Relaxed structures: GaIn6P2As5

In GaIn6P2As5, every P atom was replaced by N or Sb. Each began in the structure of GaIn6P2As5, and the atoms and the lattice relaxed within its symmetry.

GaIn6N2As5 (R3m), relaxed in r2SCAN:
{"group": "R3m", "cell": {"a": 4.048, "c": 70.153}, "sites": [["As", "3a", 0, 0, 0.2561], ["As", "3a", 0, 0, 0.3934], ["As", "3a", 0, 0, 0.5371], ["As", "3a", 0, 0, 0.6742], ["As", "3a", 0, 0, 0.8181], ["Ga", "3a", 0, 0, 0.9956], ["In", "3a", 0, 0, 0.136], ["In", "3a", 0, 0, 0.2937], ["In", "3a", 0, 0, 0.431], ["In", "3a", 0, 0, 0.5745], ["In", "3a", 0, 0, 0.7117], ["In", "3a", 0, 0, 0.8553], ["N", "3a", 0, 0, 0.1052], ["N", "3a", 0, 0, 0.968]]}

GaIn6N2As5 (R3m), relaxed in PBEsol:
{"group": "R3m", "cell": {"a": 4.028, "c": 70.103}, "sites": [["As", "3a", 0, 0, 0.1818], ["As", "3a", 0, 0, 0.3257], ["As", "3a", 0, 0, 0.4628], ["As", "3a", 0, 0, 0.6065], ["As", "3a", 0, 0, 0.7438], ["Ga", "3a", 0, 0, 0.0044], ["In", "3a", 0, 0, 0.1448], ["In", "3a", 0, 0, 0.2884], ["In", "3a", 0, 0, 0.4256], ["In", "3a", 0, 0, 0.5689], ["In", "3a", 0, 0, 0.7061], ["In", "3a", 0, 0, 0.8642], ["N", "3a", 0, 0, 0.0321], ["N", "3a", 0, 0, 0.8949]]}

GaIn6Sb2As5 (R3m), relaxed in r2SCAN:
{"group": "R3m", "cell": {"a": 4.369, "c": 75.142}, "sites": [["As", "3a", 0, 0, 0.2497], ["As", "3a", 0, 0, 0.3908], ["As", "3a", 0, 0, 0.5364], ["As", "3a", 0, 0, 0.6773], ["As", "3a", 0, 0, 0.823], ["Ga", "3a", 0, 0, 0.0015], ["In", "3a", 0, 0, 0.1449], ["In", "3a", 0, 0, 0.2848], ["In", "3a", 0, 0, 0.4258], ["In", "3a", 0, 0, 0.5716], ["In", "3a", 0, 0, 0.7126], ["In", "3a", 0, 0, 0.8583], ["Sb", "3a", 0, 0, 0.1073], ["Sb", "3a", 0, 0, 0.9661]]}
